Relaxed structures: ZrTi4N5

Films of ZrTi4N5 with (001) faces were cut to different thicknesses. Each has the bulk's composition, and bare surfaces. Indices refer to the conventional cell of the ordered crystal (Immm). On the cubic axes of the simpler crystal in which Ti and Zr aren't told apart, (001) is of the type {110}. The in-plane lattice was held at the bulk's, and all atoms relaxed.

The (001) surface of ZrTi4N5 (Immm), 15.2 Å film, relaxed in PBEsol (Quantum ESPRESSO):
20
Lattice="4.2941 0 0 0 3.0226 0 0 0 26.7232" pbc="T T F"
N 0 1.511 6.563
Ti 2.147 1.511 6.662
Ti 0 0 7.875
N 2.147 0 7.924
N 0 1.511 9.594
Zr 2.147 1.511 9.556
Ti 0 0 11.162
N 2.147 0 11.184
N 0 1.511 12.605
Ti 2.147 1.511 12.658
Ti 0 0 14.065
N 2.147 0 14.118
N 0 1.511 15.539
Ti 2.147 1.511 15.562
N 2.147 0 17.129
Zr 0 0 17.168
N 0 1.511 18.799
Ti 2.147 1.511 18.849
Ti 0 0 20.061
N 2.147 0 20.16
